Computed properties of AlB3NP3 (Pm)

This crystal was built from GaB3NP3 (Pm; itself made from BP by substitution) by replacing Ga by Al.

Method
Structure relaxed by r2SCAN in the program VASP. Relaxed separately: the machine-learned potential MACE-MPA-0 and BEEF-vdW (VASP).

Computing times, on virtual CPUs of a shared Intel Xeon server
Method | k-points | One run
r2SCAN (VASP) | 7×12×7 | 4.4 min on 1 CPU
BEEF-vdW (VASP) | 7×12×7 | 2.4 min on 1 CPU
revTPSS (VASP) | 7×12×7 | 5.1 min on 1 CPU
HSE06 (VASP) | 6×12×6 | 7.7 min on 16 CPUs
MACE-MPA-0 | n/a | under 1 s on 1 CPU
One run is the wall time to compute the 8-atom cell from scratch, at fixed geometry with those k-points, plus any analysis of its bands, orbitals and charges, which differs between methods. HSE06 (VASP) takes its exact exchange from every second k-point along each axis.

A machine-learned potential finds that this structure, once disturbed, distorts and gains at least 105 meV per atom. The formation energy's elemental references include orthorhombic P. Optical values are for the mean permittivity over polarisations, from direct transitions, broadened by 0.1 eV or more, and lack excitons, local fields and phonons. They have a k-mesh of their own (12×20×12), which can leave them a few per cent off. In tests on transparent crystals, the index at 589 nm was typically 11% too high in PBEsol and 6% too high in r2SCAN. In tests on known crystals, the index and extinction at 193 nm were typically 0.1 off, and at times 0.6. BEEF-vdW is a GGA with nonlocal correlation for dispersion forces, fitted with surface chemistry in mind. The density of states is a broadened average over interpolated bands, and can be 20% or more from the value at the Fermi level itself.

Structure
The crystal is monoclinic, Pm (No. 6), with a = 5.371 Å, b = 3.172 Å, c = 5.599 Å, β = 90.6°. Its sites are B 1b (0.996, 1/2, 0.804), 1b (0.479, 1/2, 0.170), 1a (0.985, 0, 0.364); N 1a (0.912, 0, 0.652); P 1b (0.355, 1/2, 0.853), 1b (0.855, 1/2, 0.173), 1a (0.351, 0, 0.321); Al 1a (0.566, 0, 0.664).

Stability
At 0 K, MACE-MPA-0 finds no imaginary vibration in a supercell of 32 atoms.

Properties
Property | r2SCAN | MACE-MPA-0 | BEEF-vdW
Formation energy (eV/atom) | −0.197 | −0.238 | −0.116
Volume per atom (Å³) | 11.93 | 11.74 | 12.06
Reflectance at 589 nm (%) | 26.2 | n/a | 27.6
Refractive index at 589 nm | 3.08 | n/a | 3.20
Extinction coefficient at 193 nm | 2.94 | n/a | 3.02
Bulk modulus (GPa) | n/a | 140 | n/a
Density of states at E_F (states/eV per atom) | 0.06 | n/a | 0.07

It has no band gap in r2SCAN. It has none in HSE06 either.